Trigonal Ru2CoAgAl4 from first principles

The starting structure is that of RuNiAl2 (Fm-3m), with Ni replaced by equal parts of Co and Ag in one ordered arrangement.

Method
The geometry is from PBE (VASP, 450 eV cutoff) under symmetry constraints. Values from the machine-learned potential SevenNet-0 and rSCAN (VASP) follow a separate relaxation.

Computing times, on virtual CPUs of a shared server
Method | k-points | One run
PBE (VASP) | 11×11×11 | 4 min on 1 CPU
rSCAN (VASP) | 11×11×11 | 2.5 min on 8 CPUs
SevenNet-0 | n/a | under 1 s on 1 CPU
One run is the wall time to compute the 8-atom cell from scratch, at fixed geometry with those k-points, plus any analysis of its bands, orbitals and charges, which differs between methods.

The density of states is a broadened average over interpolated bands, and can be 20% or more from the value at the Fermi level itself. The properties listed below are for a state with no moment on Co.

Structure
The crystal is trigonal (R-3m). Its primitive cell in extended XYZ format, in Å:
8
Lattice="-4.2492 0 0 2.1246 -3.6799 0 2.1246 1.2266 6.9671" pbc="T T T"
Al -2.125 -1.227 0.746
Al 0 0 2.445
Al 0 -2.453 4.522
Al 2.125 -1.227 6.221
Co 0 0 0
Ru 0 -2.453 1.776
Ru 0 0 5.191
Ag 2.125 -1.227 3.484

Stability
At 0 K, SevenNet-0 finds no imaginary vibration in a supercell of 32 atoms.

Properties
Method | Formation energy (eV/atom) | Volume per atom (Å³) | Bulk modulus (GPa) | Density of states at E_F (states/eV per atom)
PBE | −0.481 | 13.62 | n/a | 0.42
SevenNet-0 | −0.513 | 13.70 | 165 | n/a
rSCAN | n/a | 13.29 | n/a | 0.39

It has no band gap in PBE, and the states at the Fermi level are mainly Ru d and Co d.